Relaxed structures from a DFT study of Nb on In's site in InAs (F-43m)

They can include metastable forms and reference structures, such as a clean host or a free molecule. Learned potentials proposed many of the starting structures, and made any amorphous part.

A periodic cell (As27In26Nb, charge +2), relaxed in r2SCAN+rVV10:
54
Lattice="9.1235 0 -9.1235 0 9.1235 -9.1235 9.1235 9.1235 0" pbc="T T T"
As 10.524 10.55 -16.856
As 16.76 16.774 -16.759
As 13.675 13.678 -16.713
As 10.643 7.613 -13.671
As 7.613 10.634 -13.666
As 13.684 10.687 -13.686
As 10.659 13.679 -13.696
As 16.715 13.68 -13.674
As 13.686 16.72 -13.685
In 6.092 6.098 -12.153
In 9.129 9.122 -12.141
In 12.15 12.168 -12.144
As 13.694 13.681 -10.652
As 10.637 4.585 -10.639
As 7.604 7.605 -10.643
As 13.671 7.612 -10.642
As 4.585 10.634 -10.635
As 10.642 10.644 -10.642
As 7.614 13.671 -10.634
As 10.617 16.776 -10.601
As 16.832 10.57 -10.528
In 6.062 3.066 -9.066
In 3.07 6.064 -9.076
In 9.124 6.109 -9.123
In 6.106 9.121 -9.117
In 12.141 9.12 -9.128
In 9.124 12.144 -9.121
Nb 9.114 18.174 -9.13
As 7.608 4.585 -7.609
As 4.578 7.612 -7.602
As 10.642 7.604 -7.604
As 7.604 10.643 -7.603
As 13.661 10.633 -7.611
As 10.633 13.669 -7.611
In 6.058 0.056 -6.057
In 3.042 3.055 -6.076
In 9.073 3.068 -6.064
In 0.041 6.065 -6.052
In 6.074 6.084 -6.066
In 12.158 6.1 -6.091
In 3.06 9.104 -6.064
In 9.118 9.118 -6.102
In 6.102 12.168 -6.097
As 4.562 4.554 -4.561
As 7.605 7.611 -4.571
As 10.633 10.631 -4.581
In 3.068 0.056 -3.064
In 0.052 3.065 -3.057
In 3.055 6.084 -3.052
In 9.091 6.065 -3.065
In 6.065 9.107 -3.056
In 6.085 3.056 -3.042
In 3.062 3.068 -0.055
In 6.055 6.064 -0.039

A periodic cell (As27In26Nb, atomic moments summing to 1.4 μB), relaxed in r2SCAN+rVV10:
54
Lattice="9.1235 0 -9.1235 0 9.1235 -9.1235 9.1235 9.1235 0" pbc="T T T"
As 10.583 10.592 -16.789
As 13.677 13.676 -16.725
As 16.747 16.747 -16.75
In 9.126 6.088 -15.195
In 12.163 9.148 -15.207
As 10.651 7.611 -13.683
As 7.601 10.646 -13.683
As 13.688 10.669 -13.682
As 10.647 13.674 -13.695
As 16.726 13.681 -13.676
As 13.684 16.729 -13.685
In 9.126 3.037 -12.152
In 6.084 6.087 -12.161
In 9.123 9.127 -12.165
In 15.21 9.14 -12.16
In 12.16 12.172 -12.153
As 10.646 4.568 -10.647
As 7.604 7.605 -10.642
As 13.683 7.607 -10.647
As 4.566 10.647 -10.644
As 10.641 10.643 -10.641
As 16.782 10.598 -10.584
As 7.605 13.684 -10.644
As 13.692 13.681 -10.641
As 10.622 16.747 -10.619
In 6.091 3.036 -9.117
In 12.153 3.036 -9.126
In 3.05 6.089 -9.115
In 9.123 6.084 -9.123
In 15.199 6.08 -9.125
In 6.083 9.127 -9.122
In 12.164 9.125 -9.122
In 9.126 12.17 -9.12
Nb 9.118 18.187 -9.127
As 7.6 4.567 -7.601
As 4.566 7.611 -7.594
As 10.641 7.603 -7.605
As 7.606 10.643 -7.604
As 13.678 10.646 -7.602
As 10.643 13.688 -7.601
In 6.082 0.009 -6.083
In 9.121 3.035 -6.095
In 3.041 3.05 -6.08
In 6.082 6.088 -6.077
In 12.164 6.086 -6.084
In 9.125 9.126 -6.079
In 6.092 12.172 -6.087
As 4.562 4.563 -4.561
As 7.601 7.606 -4.561
As 10.644 10.646 -4.563
In 3.041 0.009 -3.037
In 6.084 3.049 -3.04
In 3.045 6.088 -3.043
In 9.128 6.079 -3.049

A periodic cell (As27In26Nb, charge -2, atomic moments summing to 1.4 μB), relaxed in r2SCAN+rVV10:
54
Lattice="9.1235 0 -9.1235 0 9.1235 -9.1235 9.1235 9.1235 0" pbc="T T T"
In 12.204 12.196 -18.229
As 16.977 16.748 -16.992
As 10.662 10.665 -16.722
As 13.697 13.737 -16.709
In 15.362 18.078 -15.363
In 9.159 12.193 -15.18
In 15.204 12.182 -15.21
In 12.225 15.276 -15.156
As 7.592 10.626 -13.757
As 10.638 7.598 -13.708
As 13.687 10.654 -13.694
As 10.68 13.733 -13.685
As 16.711 13.738 -13.708
As 13.702 16.878 -13.686
In 12.167 6.104 -12.163
In 9.114 9.148 -12.198
In 15.208 9.141 -12.174
In 12.172 12.178 -12.173
In 18.228 12.2 -12.2
In 15.167 15.27 -12.217
In 9.135 15.199 -12.129
In 12.025 18.098 -12.045
As 7.602 7.618 -10.654
As 4.507 10.63 -10.672
As 10.653 10.636 -10.655
As 16.74 10.648 -10.659
As 7.575 13.63 -10.69
As 13.69 13.725 -10.67
As 10.648 4.571 -10.648
As 13.706 7.603 -10.639
As 10.413 16.751 -10.428
In 15.199 12.186 -9.155
Nb 9.146 0.174 -9.131
In 9.136 6.109 -9.121
In 6.058 9.149 -9.143
In 12.2 9.152 -9.111
In 9.125 12.172 -9.134
In 6.136 15.198 -9.13
In 12.124 15.208 -9.144
As 7.613 4.569 -7.608
As 4.551 7.597 -7.62
As 10.66 7.625 -7.593
As 7.6 10.641 -7.606
As 13.758 10.632 -7.592
As 10.683 13.634 -7.59
In 3.082 2.989 -6.068
In 6.094 6.1 -6.09
In 3.047 9.135 -6.086
In 9.139 9.154 -6.058
In 9.13 15.208 -6.148
As 4.566 4.568 -4.567
As 7.617 7.602 -4.552
As 10.666 10.645 -4.517
In 6.061 2.978 -3.082

A periodic cell (As27In26Nb, charge -4), relaxed in r2SCAN+rVV10:
54
Lattice="9.1235 0 -9.1235 0 9.1235 -9.1235 9.1235 9.1235 0" pbc="T T T"
In 12.194 12.184 -18.19
As 16.994 16.827 -17.031
As 10.652 10.65 -16.703
As 13.711 13.725 -16.693
In 15.364 18.06 -15.374
In 15.188 12.149 -15.188
In 9.163 12.193 -15.173
In 12.242 15.266 -15.136
As 7.581 10.621 -13.751
As 10.602 7.556 -13.722
As 13.673 10.603 -13.694
As 10.686 13.724 -13.669
As 16.696 13.724 -13.705
As 13.692 16.911 -13.677
In 12.146 6.084 -12.165
In 9.108 9.132 -12.206
In 6.04 12.075 -12.185
In 12.184 12.155 -12.182
In 18.175 12.156 -12.195
In 15.135 15.254 -12.232
In 9.135 15.186 -12.115
In 11.97 18.049 -12.02
As 10.633 4.536 -10.653
As 7.587 7.599 -10.656
As 4.47 10.606 -10.664
As 10.656 10.608 -10.655
As 7.566 13.602 -10.676
As 13.662 13.729 -10.666
As 13.707 7.557 -10.633
As 16.742 10.579 -10.646
As 10.287 16.827 -10.405
In 15.182 12.147 -9.215
In 12.03 15.229 -9.222
Nb 9.134 0.232 -9.105
In 9.121 6.076 -9.122
In 6.032 9.13 -9.138
In 12.211 9.122 -9.113
In 9.125 12.145 -9.123
In 6.163 15.201 -9.088
As 4.501 7.559 -7.653
As 7.582 4.536 -7.619
As 10.657 7.593 -7.593
As 7.589 10.607 -7.598
As 13.754 10.621 -7.596
As 10.669 13.629 -7.589
In 9.057 15.206 -6.192
In 6.058 6.082 -6.117
In 3.023 9.099 -6.09
In 12.178 12.09 -6.081
In 9.133 9.121 -6.044
As 4.549 4.538 -4.57
As 7.6 7.554 -4.564
As 10.652 10.627 -4.512
In 6.082 9.102 -3.049

A periodic cell (As27In26Nb, charge -3, atomic moments summing to 0.7 μB), relaxed in r2SCAN+rVV10:
54
Lattice="9.1235 0 -9.1235 0 9.1235 -9.1235 9.1235 9.1235 0" pbc="T T T"
In 12.205 12.177 -18.214
As 17.001 16.771 -17.012
As 10.67 10.665 -16.686
As 13.7 13.73 -16.705
In 15.374 18.065 -15.373
In 9.167 12.202 -15.154
In 15.195 12.171 -15.203
In 12.238 15.275 -15.154
As 7.59 10.624 -13.753
As 10.631 7.58 -13.707
As 13.685 10.634 -13.696
As 10.692 13.745 -13.669
As 16.704 13.727 -13.701
As 13.7 16.896 -13.684
In 12.169 6.094 -12.158
In 9.12 9.148 -12.198
In 6.05 12.086 -12.194
In 12.185 12.173 -12.182
In 18.217 12.181 -12.196
In 15.159 15.268 -12.225
In 9.138 15.208 -12.114
In 11.985 18.049 -12.02
As 7.604 7.611 -10.656
As 4.487 10.608 -10.674
As 10.657 10.638 -10.654
As 16.741 10.625 -10.651
As 7.568 13.626 -10.687
As 13.686 13.731 -10.67
As 10.65 4.551 -10.645
As 13.712 7.594 -10.635
As 10.345 16.78 -10.371
In 15.193 12.177 -9.168
In 12.092 15.209 -9.16
Nb 9.142 0.23 -9.099
In 9.139 6.097 -9.123
In 6.053 9.144 -9.144
In 12.205 9.151 -9.114
In 9.121 12.171 -9.132
In 6.142 15.203 -9.115
As 7.615 4.553 -7.61
As 4.541 7.579 -7.633
As 10.664 7.618 -7.596
As 7.597 10.632 -7.606
As 13.76 10.631 -7.589
As 10.677 13.63 -7.579
In 9.108 15.206 -6.151
In 6.094 6.095 -6.097
In 3.052 9.111 -6.082
In 9.142 9.149 -6.058
In 12.197 12.102 -6.062
As 4.567 4.558 -4.567
As 7.621 7.591 -4.554
As 10.665 10.632 -4.505
In 6.088 9.133 -3.054

A periodic cell (As27In26Nb, charge -1, atomic moments summing to 2 μB), relaxed in r2SCAN+rVV10:
54
Lattice="9.1235 0 -9.1235 0 9.1235 -9.1235 9.1235 9.1235 0" pbc="T T T"
In 12.163 12.152 -18.225
In 15.217 15.218 -18.233
As 16.797 16.782 -16.809
As 10.631 10.595 -16.736
As 13.683 13.685 -16.725
In 12.175 9.134 -15.192
In 9.145 12.153 -15.204
In 15.201 12.17 -15.202
In 12.171 15.203 -15.201
In 18.228 15.228 -15.219
In 15.233 18.224 -15.233
As 10.645 7.598 -13.686
As 7.598 10.641 -13.691
As 13.684 10.655 -13.685
As 10.649 13.684 -13.688
As 16.724 13.688 -13.684
As 13.683 16.74 -13.686
In 12.161 6.084 -12.157
In 9.126 9.128 -12.167
In 15.198 9.134 -12.173
In 6.083 12.164 -12.162
In 12.169 12.17 -12.167
In 18.225 12.15 -12.159
In 9.141 15.216 -12.156
In 15.2 15.207 -12.168
In 12.136 18.226 -12.137
As 10.643 4.545 -10.645
As 7.605 7.6 -10.641
As 13.688 7.599 -10.644
As 4.555 10.64 -10.647
As 10.642 10.645 -10.641
As 16.749 10.578 -10.623
As 7.599 13.689 -10.65
As 13.686 13.687 -10.64
As 10.562 16.78 -10.574
Nb 9.131 0.048 -9.118
In 9.124 6.071 -9.121
In 6.079 9.128 -9.12
In 12.17 9.125 -9.123
In 15.213 12.147 -9.143
In 9.125 12.181 -9.12
In 12.148 15.228 -9.138
As 7.602 4.544 -7.601
As 4.56 7.6 -7.6
As 10.642 7.599 -7.604
As 7.605 10.646 -7.603
As 13.689 10.643 -7.599
As 10.649 13.694 -7.595
In 3.044 3.045 -6.079
In 6.09 6.085 -6.085
In 9.123 9.126 -6.075
As 4.563 4.564 -4.56
As 7.603 7.599 -4.558
As 10.646 10.644 -4.557

A periodic cell (As27In26Nb, charge +1, atomic moments summing to 0.7 μB), relaxed in r2SCAN+rVV10:
54
Lattice="9.1235 0 -9.1235 0 9.1235 -9.1235 9.1235 9.1235 0" pbc="T T T"
As 10.565 10.556 -16.821
As 16.731 16.761 -16.768
As 13.665 13.672 -16.724
In 12.168 9.123 -15.199
As 10.645 7.61 -13.675
As 7.613 10.64 -13.673
As 13.681 10.674 -13.688
As 10.656 13.681 -13.686
As 16.716 13.681 -13.682
As 13.686 16.726 -13.685
In 6.087 6.093 -12.157
In 9.129 9.124 -12.149
In 12.16 12.168 -12.146
As 10.637 4.577 -10.643
As 7.603 7.606 -10.643
As 13.674 7.612 -10.649
As 4.576 10.648 -10.643
As 10.644 10.644 -10.639
As 16.793 10.569 -10.564
As 7.612 13.683 -10.637
As 13.701 13.676 -10.643
As 10.648 16.768 -10.595
In 6.09 3.045 -9.093
In 3.07 6.07 -9.092
In 9.123 6.1 -9.122
In 6.09 9.126 -9.123
In 12.158 9.125 -9.121
In 9.124 12.156 -9.121
Nb 9.113 18.177 -9.13
As 7.609 4.576 -7.603
As 4.575 7.611 -7.595
As 10.643 7.605 -7.603
As 7.603 10.643 -7.605
As 13.671 10.646 -7.602
As 10.636 13.681 -7.606
In 6.071 0.035 -6.069
In 3.035 3.056 -6.074
In 9.099 3.054 -6.075
In 0.022 6.082 -6.066
In 6.08 6.083 -6.071
In 12.162 6.093 -6.087
In 9.12 9.123 -6.094
In 6.089 12.168 -6.096
As 4.562 4.559 -4.56
As 7.603 7.609 -4.567
As 10.635 10.639 -4.572
In 3.058 0.035 -3.052
In 6.074 9.125 -3.053
In 0.028 3.053 -3.046
In 6.093 3.057 -3.044
In 3.048 6.084 -3.045
In 9.11 6.084 -3.048
In 3.032 3.043 -0.029
In 6.055 6.068 -0.022

A periodic cell (As64In63Nb, charge +2), relaxed in r2SCAN+rVV10:
128
Lattice="-12.1647 0 12.1647 0 12.1647 12.1647 -12.1647 12.1647 0" pbc="T T T"
Nb -0.001 0.001 0
In -3.06 3.059 0.043
In -6.079 6.08 0.01
In -9.105 9.106 0.035
In -3.058 0.035 3.058
In -6.091 3.051 3.051
In -0.041 3.06 3.059
In -9.115 6.076 3.05
In -3.051 6.093 3.052
In -12.13 9.105 3.06
In -6.075 9.117 3.052
In -9.103 12.126 3.061
As -4.561 4.562 4.562
As -7.602 7.602 4.563
As -10.652 10.651 4.578
As -13.681 13.679 4.577
In -6.082 0.01 6.082
In -9.115 3.051 6.074
In -3.049 3.051 6.091
In -12.156 6.081 6.085
In -6.082 6.081 6.083
In -0.009 6.08 6.08
In -15.202 9.129 6.093
In -9.114 9.117 6.088
In -3.051 9.116 6.076
In -12.164 12.168 6.11
In -6.082 12.159 6.083
In -9.128 15.205 6.093
As -7.603 4.562 7.603
As -10.648 7.607 7.604
As -4.562 7.602 7.602
As -13.686 10.645 7.61
As -7.605 10.651 7.604
As -16.723 13.681 7.605
As -10.642 13.689 7.611
As -13.68 16.725 7.605
In -9.106 0.034 9.107
In -12.122 3.059 9.105
In -6.073 3.051 9.115
In -15.202 6.094 9.128
In -9.114 6.093 9.113
In -3.049 6.076 9.115
In -18.237 9.129 9.128
In -12.162 9.131 9.128
In -6.089 9.117 9.113
In -0.034 9.106 9.105
In -3.061 12.125 9.104
In -15.2 12.169 9.129
In -9.129 12.164 9.129
In -12.167 15.203 9.13
In -6.093 15.205 9.128
In -9.127 18.239 9.128
As -10.649 4.581 10.65
As -13.687 7.613 10.643
As -7.605 7.607 10.648
As -16.719 10.644 10.643
As -10.646 10.647 10.646
As -19.751 13.679 10.647
As -13.683 13.684 10.646
As -7.611 13.689 10.642
As -16.723 16.725 10.649
As -10.642 16.721 10.643
As -13.68 19.754 10.649
As -4.579 10.65 10.652
In -9.105 3.059 12.123
In -3.059 9.106 12.13
In -12.165 6.113 12.165
In -6.084 6.081 12.156
In -15.201 9.13 12.168
In -9.128 9.13 12.162
In -18.219 12.167 12.166
In -12.164 12.166 12.165
In -6.11 12.167 12.165
In -15.2 15.203 12.162
In -9.129 15.203 12.168
In -12.164 18.223 12.165
As -22.887 13.607 13.608
As -13.611 22.883 13.612
As -13.68 4.581 13.68
As -16.724 7.607 13.682
As -10.643 7.613 13.687
As -19.75 10.65 13.678
As -13.683 10.647 13.684
As -7.61 10.644 13.686
As -16.718 13.689 13.687
As -10.646 13.684 13.684
As -4.578 13.679 13.683
As -19.777 16.718 13.693
As -13.686 16.721 13.687
As -7.605 16.725 13.681
As -16.722 19.773 13.692
As -10.649 19.753 13.681
In -9.128 6.094 15.201
In -12.167 9.13 15.202
In -6.092 9.129 15.201
In -15.2 12.163 15.201
In -9.129 12.169 15.201
In -18.236 15.205 15.201
In -12.162 15.203 15.201
In -15.202 18.239 15.202
As -13.681 7.607 16.725
As -10.643 10.644 16.719
As -16.724 10.651 16.725
As -19.774 13.697 16.719
As -13.687 13.689 16.719
As -7.605 13.682 16.724
As -22.8 16.718 16.716
As -16.728 16.73 16.727
As -10.648 16.725 16.725
As -19.766 19.768 16.726
As -13.693 19.772 16.724
As -16.72 22.801 16.721
In -9.127 9.129 18.237
In -12.165 12.167 18.22
In -15.202 15.205 18.236
In -18.247 18.25 18.247
As -13.677 10.65 19.751
As -16.718 13.697 19.775
As -10.647 13.678 19.752
As -19.766 16.73 19.766
As -13.694 16.718 19.778
As -22.801 19.772 19.77
As -16.727 19.767 19.767
As -19.772 22.801 19.773
As -16.716 16.718 22.801
As -19.77 19.772 22.802
As -13.607 13.608 22.887
As -22.884 22.884 22.885

A periodic cell (As64In63Nb, atomic moments summing to 1.4 μB), relaxed in r2SCAN+rVV10:
128
Lattice="-12.1647 0 12.1647 0 12.1647 12.1647 -12.1647 12.1647 0" pbc="T T T"
In -6.08 6.08 0.002
In -6.082 3.041 3.042
In -9.123 6.082 3.042
In -3.042 6.082 3.042
In -12.167 9.126 3.04
In -6.082 9.123 3.042
In -12.162 15.195 3.031
As -4.562 4.562 4.562
As -7.603 7.603 4.562
As -10.643 10.644 4.564
As -13.687 13.684 4.561
In -6.082 0 6.082
In -9.123 3.04 6.083
In -3.042 3.04 6.081
In -12.163 6.079 6.085
In -6.082 6.083 6.082
In -0.002 6.078 6.079
In -15.206 9.123 6.084
In -9.123 9.123 6.082
In -3.041 9.123 6.083
In -12.164 12.166 6.082
In -6.082 12.162 6.083
In -9.124 15.205 6.083
As -7.602 4.562 7.603
As -10.646 7.603 7.604
As -4.561 7.602 7.603
As -13.685 10.644 7.602
As -7.604 10.645 7.604
As -16.726 13.683 7.603
As -10.643 13.686 7.604
As -13.685 16.724 7.603
In -6.083 3.04 9.122
In -15.205 6.081 9.125
In -9.123 6.082 9.123
In -3.042 6.082 9.123
In -18.246 9.123 9.124
In -12.166 9.125 9.124
In -6.083 9.123 9.123
In -15.205 12.164 9.124
In -9.124 12.166 9.124
In -12.164 15.206 9.124
In -6.083 15.206 9.124
In -9.122 18.245 9.123
As -10.644 4.562 10.644
As -13.685 7.603 10.644
As -7.604 7.603 10.645
As -16.727 10.644 10.644
As -10.644 10.645 10.644
As -4.564 10.644 10.643
As -19.767 13.684 10.643
As -13.685 13.685 10.644
As -7.604 13.686 10.643
As -16.726 16.724 10.644
As -10.643 16.726 10.643
As -13.685 19.764 10.643
In -9.133 3.031 12.166
In -12.165 6.082 12.165
In -6.085 6.079 12.162
In -21.29 9.126 12.163
In -15.205 9.125 12.164
In -9.124 9.125 12.166
In -3.04 9.125 12.166
In -18.247 12.165 12.165
In -12.165 12.165 12.165
In -6.083 12.165 12.165
In -15.205 15.206 12.165
In -9.124 15.206 12.165
In -3.033 15.196 12.162
In -12.164 18.247 12.165
Nb -12.166 24.318 12.164
As -22.853 13.635 13.639
As -13.646 22.842 13.645
As -13.685 4.562 13.686
As -16.725 7.604 13.684
As -10.644 7.603 13.685
As -19.765 10.644 13.686
As -13.685 10.644 13.685
As -7.602 10.644 13.686
As -16.725 13.686 13.686
As -10.644 13.685 13.685
As -4.563 13.684 13.686
As -19.772 16.721 13.684
As -13.685 16.726 13.686
As -7.603 16.725 13.685
As -16.727 19.766 13.686
As -10.643 19.765 13.686
In -9.125 6.081 15.204
In -12.164 9.125 15.206
In -6.084 9.123 15.206
In -21.293 12.169 15.201
In -15.205 12.166 15.206
In -9.124 12.164 15.206
In -18.247 15.206 15.205
In -12.165 15.206 15.206
In -15.206 18.245 15.206
In -15.201 24.324 15.2
As -13.684 7.603 16.725
As -16.725 10.645 16.725
As -10.643 10.644 16.727
As -19.768 13.685 16.726
As -13.685 13.686 16.726
As -7.603 13.683 16.726
As -22.809 16.72 16.721
As -16.728 16.725 16.728
As -10.644 16.725 16.727
As -19.768 19.765 16.726
As -13.687 19.767 16.727
As -16.725 22.806 16.724
In -9.123 9.123 18.245
In -12.165 12.165 18.247
In -15.206 15.205 18.247
In -18.247 18.247 18.247
As -13.685 10.643 19.766
As -16.724 13.685 19.77
As -10.643 13.684 19.767
As -19.766 16.725 19.766
As -13.685 16.721 19.772
As -22.807 19.765 19.766
As -16.726 19.765 19.768
As -19.769 22.806 19.769
In -15.2 12.168 21.294
In -12.167 15.196 21.297
In -24.326 21.289 21.29
In -21.294 24.323 21.294
As -16.722 16.721 22.81
As -19.767 19.767 22.808
As -22.849 22.843 22.849
As -13.641 13.637 22.853

A periodic cell (As64In63Nb, charge +1, atomic moments summing to 0.7 μB), relaxed in r2SCAN+rVV10:
128
Lattice="-12.1647 0 12.1647 0 12.1647 12.1647 -12.1647 12.1647 0" pbc="T T T"
In -3.044 3.047 0.022
In -6.076 6.078 0.009
In -9.105 9.113 0.019
In -3.045 0.017 3.044
In -6.087 3.049 3.05
In -0.02 3.042 3.044
In -9.123 6.083 3.047
In -3.043 6.086 3.05
In -12.148 9.124 3.043
In -9.122 12.151 3.043
In -6.076 9.12 3.05
As -4.561 4.564 4.564
As -7.603 7.603 4.563
As -10.65 10.652 4.568
As -13.681 13.68 4.568
In -6.082 0.009 6.082
In -9.123 3.046 6.082
In -3.042 3.047 6.084
In -12.161 6.082 6.082
In -6.082 6.085 6.083
In -0.004 6.083 6.083
In -15.205 9.129 6.085
In -9.124 9.121 6.081
In -3.041 9.121 6.084
In -12.164 12.167 6.099
In -6.082 12.158 6.083
In -9.124 15.206 6.086
As -7.602 4.563 7.601
As -10.648 7.606 7.602
As -4.56 7.603 7.603
As -13.687 10.644 7.606
As -7.608 10.645 7.601
As -16.723 13.687 7.602
As -10.641 13.689 7.607
As -13.683 16.726 7.604
In -9.118 0.017 9.121
In -12.145 3.041 9.121
In -6.077 3.049 9.116
In -15.205 6.086 9.129
In -9.123 6.086 9.114
In -3.041 6.083 9.119
In -18.24 9.125 9.126
In -12.164 9.127 9.126
In -6.088 9.12 9.115
In -0.016 9.126 9.123
In -15.204 12.169 9.126
In -9.124 12.166 9.127
In -3.044 12.15 9.12
In -12.165 15.207 9.127
In -6.087 15.209 9.127
In -9.122 18.246 9.128
As -10.65 4.571 10.644
As -13.687 7.608 10.644
As -7.608 7.604 10.642
As -16.724 10.646 10.643
As -10.644 10.646 10.644
As -4.575 10.648 10.641
As -19.758 13.686 10.643
As -13.684 13.687 10.645
As -7.605 13.689 10.643
As -16.724 16.727 10.643
As -10.642 16.727 10.643
As -13.682 19.765 10.647
In -9.122 3.047 12.143
In -3.06 9.114 12.145
In -12.165 6.098 12.165
In -6.088 6.079 12.156
In -15.205 9.128 12.167
In -9.124 9.128 12.163
In -18.237 12.168 12.165
In -12.165 12.166 12.165
In -6.093 12.168 12.165
In -15.204 15.207 12.163
In -9.125 15.207 12.167
In -12.164 18.239 12.165
Nb -12.168 24.32 12.164
As -22.861 13.625 13.604
As -13.647 22.859 13.608
As -13.68 4.571 13.685
As -16.722 7.604 13.687
As -10.642 7.608 13.685
As -19.755 10.648 13.688
As -13.685 10.646 13.685
As -7.605 10.646 13.686
As -16.724 13.689 13.686
As -10.644 13.687 13.685
As -4.571 13.686 13.687
As -19.774 16.721 13.683
As -13.687 16.727 13.686
As -7.605 16.727 13.688
As -16.732 19.767 13.686
As -10.647 19.765 13.682
In -9.125 6.086 15.2
In -12.166 9.127 15.204
In -6.089 9.125 15.204
In -15.205 12.166 15.204
In -9.125 12.169 15.204
In -18.244 15.208 15.202
In -12.164 15.207 15.204
In -15.209 18.245 15.201
As -13.682 7.606 16.727
As -16.721 10.646 16.728
As -10.641 10.644 16.723
As -19.771 13.688 16.721
As -13.688 13.689 16.723
As -7.606 13.687 16.727
As -22.806 16.72 16.717
As -16.729 16.728 16.727
As -10.645 16.726 16.726
As -19.771 19.766 16.726
As -13.691 19.775 16.718
As -16.723 22.808 16.72
In -9.124 9.128 18.245
In -12.165 12.166 18.232
In -15.207 15.206 18.243
In -18.247 18.25 18.247
As -13.679 10.65 19.761
As -16.723 13.69 19.774
As -10.647 13.679 19.761
As -19.767 16.729 19.766
As -13.689 16.719 19.776
As -22.804 19.776 19.777
As -16.723 19.766 19.767
As -19.769 22.808 19.773
As -16.72 16.721 22.81
As -19.761 19.766 22.808
As -13.636 13.626 22.888
As -22.848 22.862 22.889

A periodic cell (As27In26Nb, charge +2), relaxed in HSE06:
54
Lattice="9.1235 0 -9.1235 0 9.1235 -9.1235 9.1235 9.1235 0" pbc="T T T"
As 10.514 10.543 -16.867
As 16.765 16.786 -16.764
As 13.679 13.68 -16.719
As 10.644 7.613 -13.673
As 7.613 10.636 -13.666
As 13.685 10.671 -13.685
As 10.653 13.681 -13.691
As 16.72 13.681 -13.678
As 13.685 16.72 -13.684
In 6.093 6.095 -12.153
In 9.13 9.122 -12.144
In 12.152 12.165 -12.148
As 10.638 4.582 -10.639
As 7.604 7.606 -10.642
As 13.673 7.613 -10.643
As 4.583 10.636 -10.635
As 10.643 10.645 -10.642
As 7.613 13.673 -10.636
As 13.69 13.682 -10.648
As 10.614 16.786 -10.596
As 16.841 10.564 -10.518
In 6.064 3.064 -9.065
In 3.066 6.067 -9.073
In 9.124 6.106 -9.123
In 6.104 9.122 -9.117
In 12.144 9.12 -9.128
In 9.123 12.146 -9.122
Nb 9.114 18.168 -9.132
As 7.609 4.583 -7.608
As 4.576 7.613 -7.601
As 10.642 7.605 -7.604
As 7.605 10.644 -7.602
As 13.663 10.635 -7.611
As 10.634 13.671 -7.609
In 6.059 0.059 -6.057
In 3.043 3.053 -6.077
In 9.073 3.063 -6.067
In 0.043 6.069 -6.057
In 6.074 6.084 -6.068
In 12.157 6.096 -6.091
In 3.053 9.102 -6.07
In 9.118 9.12 -6.1
In 6.098 12.164 -6.094
As 4.561 4.557 -4.561
As 7.604 7.612 -4.57
As 10.633 10.635 -4.58
In 3.067 0.059 -3.064
In 0.052 3.062 -3.054
In 3.053 6.084 -3.05
In 9.087 6.07 -3.06
In 6.083 3.055 -3.043
In 6.072 9.105 -3.05
In 3.059 3.064 -0.055
In 6.061 6.068 -0.042

A periodic cell (As27In26Nb, net moment 2 μB), relaxed in HSE06:
54
Lattice="9.1235 0 -9.1235 0 9.1235 -9.1235 9.1235 9.1235 0" pbc="T T T"
As 10.583 10.592 -16.789
As 13.677 13.676 -16.725
As 16.747 16.747 -16.75
In 9.126 6.088 -15.195
In 12.163 9.148 -15.207
As 10.651 7.611 -13.683
As 7.601 10.646 -13.683
As 13.688 10.669 -13.682
As 10.647 13.674 -13.695
As 16.726 13.681 -13.676
As 13.684 16.729 -13.685
In 9.126 3.037 -12.152
In 6.084 6.087 -12.161
In 9.123 9.127 -12.165
In 15.21 9.14 -12.16
In 12.16 12.172 -12.153
As 10.646 4.568 -10.647
As 7.604 7.605 -10.642
As 13.683 7.607 -10.647
As 4.566 10.647 -10.644
As 10.641 10.643 -10.641
As 16.782 10.598 -10.584
As 7.605 13.684 -10.644
As 13.692 13.681 -10.641
As 10.622 16.747 -10.619
In 6.091 3.036 -9.117
In 12.153 3.036 -9.126
In 3.05 6.089 -9.115
In 9.123 6.084 -9.123
In 15.199 6.08 -9.125
In 6.083 9.127 -9.122
In 12.164 9.125 -9.122
In 9.126 12.17 -9.12
Nb 9.118 18.187 -9.127
As 7.6 4.567 -7.601
As 4.566 7.611 -7.594
As 10.641 7.603 -7.605
As 7.606 10.643 -7.604
As 13.678 10.646 -7.602
As 10.643 13.688 -7.601
In 6.082 0.009 -6.083
In 9.121 3.035 -6.095
In 3.041 3.05 -6.08
In 6.082 6.088 -6.077
In 12.164 6.086 -6.084
In 9.125 9.126 -6.079
In 6.092 12.172 -6.087
As 4.562 4.563 -4.561
As 7.601 7.606 -4.561
As 10.644 10.646 -4.563
In 3.041 0.009 -3.037
In 6.084 3.049 -3.04
In 3.045 6.088 -3.043
In 9.128 6.079 -3.049

A periodic cell (As27In26Nb, charge +1, net moment 1 μB), relaxed in HSE06:
54
Lattice="9.1235 0 -9.1235 0 9.1235 -9.1235 9.1235 9.1235 0" pbc="T T T"
As 10.571 10.559 -16.821
As 16.727 16.762 -16.77
As 13.665 13.67 -16.725
As 10.642 7.61 -13.673
As 7.612 10.641 -13.67
As 13.682 10.666 -13.687
As 10.653 13.68 -13.688
As 16.719 13.681 -13.68
As 13.686 16.727 -13.685
In 6.087 6.092 -12.156
In 9.129 9.125 -12.147
In 12.163 12.168 -12.149
As 10.638 4.578 -10.643
As 7.603 7.605 -10.643
As 13.673 7.612 -10.646
As 4.579 10.647 -10.644
As 10.646 10.648 -10.639
As 16.791 10.573 -10.56
As 7.611 13.684 -10.638
As 13.703 13.674 -10.64
As 10.65 16.769 -10.592
In 6.091 3.043 -9.088
In 3.071 6.069 -9.091
In 9.124 6.098 -9.122
In 6.092 9.126 -9.123
In 12.157 9.126 -9.121
In 9.124 12.158 -9.121
Nb 9.114 18.175 -9.129
As 7.609 4.577 -7.601
As 4.577 7.612 -7.597
As 10.645 7.605 -7.602
As 7.602 10.647 -7.604
As 13.669 10.647 -7.601
As 10.637 13.682 -7.607
In 6.071 0.039 -6.069
In 9.097 3.047 -6.078
In 3.037 3.058 -6.074
In 0.023 6.081 -6.068
In 6.08 6.084 -6.072
In 12.162 6.091 -6.087
In 3.042 9.116 -6.075
In 9.12 9.124 -6.095
In 6.087 12.168 -6.092
As 4.562 4.562 -4.56
As 7.606 7.611 -4.567
As 10.636 10.64 -4.575
In 3.058 0.039 -3.053
In 0.031 3.049 -3.044
In 6.089 3.058 -3.045
In 3.048 6.084 -3.046
In 9.108 6.084 -3.048
In 6.077 9.12 -3.049
In 3.031 3.04 -0.032
In 6.053 6.065 -0.024
